Relaxed structures: ScRuP

The amount of S in ScRuP was varied, by putting it in place of one P atom (next to 6 Ru and 3 Sc) in cells of 27 and 18 atoms. In each cell the atoms and the lattice relaxed.

S substituting for P (next to 6 Ru and 3 Sc) in ScRuP (P-62m), 16.7% S, relaxed in PBEsol (GPAW):
{"group": "P-62m", "cell": {"a": 6.446, "c": 7.285}, "sites": [["P", "1b", 0, 0, 0.5], ["P", "4h", "1/3", "2/3", 0.2491], ["Ru", "6i", 0, 0.244, 0.2514], ["S", "1a", 0, 0, 0], ["Sc", "3f", 0, 0.5926, 0], ["Sc", "3g", 0, 0.5858, 0.5]]}
